Relaxed structures: Al7P3As4

Biaxial strain was applied to Al7P3As4 in the (001) plane. Positive strain is tensile. Indices refer to the conventional cell of the ordered crystal (C2). On the cubic axes of the simpler crystal in which P and As aren't told apart, (001) is of the type {210}. The atoms and the rest of the lattice relaxed, so that the only stress is the imposed one.

Al7P3As4 (C2), -2% biaxial strain in the (001) plane, relaxed in PBE (VASP):
{"group": "C2", "cell": {"a": 12.339, "b": 5.521, "c": 9.052, "beta": 98.44}, "sites": [["Al", "2b", 0, 0.2751, 0.5], ["Al", "4c", 0.0716, 0.8001, 0.2143], ["Al", "4c", 0.1397, 0.2832, 0.9312], ["Al", "4c", 0.216, 0.7853, 0.6344], ["As", "4c", 0.0709, 0.5345, 0.7132], ["As", "4c", 0.2146, 0.534, 0.1463], ["P", "2a", 0, 0.0336, 0], ["P", "4c", 0.1424, 0.0335, 0.4286]]}

Al7P3As4 (C2), -1% biaxial strain in the (001) plane, relaxed in PBE (VASP):
{"group": "C2", "cell": {"a": 12.465, "b": 5.577, "c": 8.979, "beta": 98.32}, "sites": [["Al", "2b", 0, 0.2742, 0.5], ["Al", "4c", 0.0716, 0.7991, 0.2144], ["Al", "4c", 0.1397, 0.2822, 0.9312], ["Al", "4c", 0.216, 0.7844, 0.6344], ["As", "4c", 0.0709, 0.5354, 0.7132], ["As", "4c", 0.2146, 0.535, 0.1462], ["P", "2a", 0, 0.0346, 0], ["P", "4c", 0.1424, 0.0345, 0.4286]]}

Al7P3As4 (C2), +1% biaxial strain in the (001) plane, relaxed in PBE (VASP):
{"group": "C2", "cell": {"a": 12.717, "b": 5.69, "c": 8.835, "beta": 97.97}, "sites": [["Al", "2b", 0, 0.2728, 0.5], ["Al", "4c", 0.0715, 0.7974, 0.2144], ["Al", "4c", 0.1397, 0.2806, 0.9312], ["Al", "4c", 0.2161, 0.783, 0.6344], ["As", "4c", 0.071, 0.5368, 0.7131], ["As", "4c", 0.2145, 0.5367, 0.1462], ["P", "2a", 0, 0.0364, 0], ["P", "4c", 0.1424, 0.0359, 0.4287]]}

Al7P3As4 (C2), +2% biaxial strain in the (001) plane, relaxed in PBE (VASP):
{"group": "C2", "cell": {"a": 12.843, "b": 5.746, "c": 8.765, "beta": 97.75}, "sites": [["Al", "2b", 0, 0.2722, 0.5], ["Al", "4c", 0.0715, 0.7968, 0.2144], ["Al", "4c", 0.1397, 0.28, 0.9312], ["Al", "4c", 0.2162, 0.7825, 0.6344], ["As", "4c", 0.071, 0.5374, 0.713], ["As", "4c", 0.2144, 0.5373, 0.1461], ["P", "2a", 0, 0.037, 0], ["P", "4c", 0.1425, 0.0365, 0.4288]]}

Al7P3As4 (C2), +2% biaxial strain in the (001) plane, other dimensions held, relaxed in PBE (VASP):
{"group": "C2", "cell": {"a": 12.842, "b": 5.746, "c": 8.91, "beta": 98.32}, "sites": [["Al", "2b", 0, 0.2725, 0.5], ["Al", "4c", 0.0715, 0.7971, 0.2144], ["Al", "4c", 0.1397, 0.2803, 0.9311], ["Al", "4c", 0.2162, 0.7829, 0.6345], ["As", "4c", 0.071, 0.537, 0.7131], ["As", "4c", 0.2144, 0.537, 0.146], ["P", "2a", 0, 0.0367, 0], ["P", "4c", 0.1425, 0.0361, 0.4287]]}
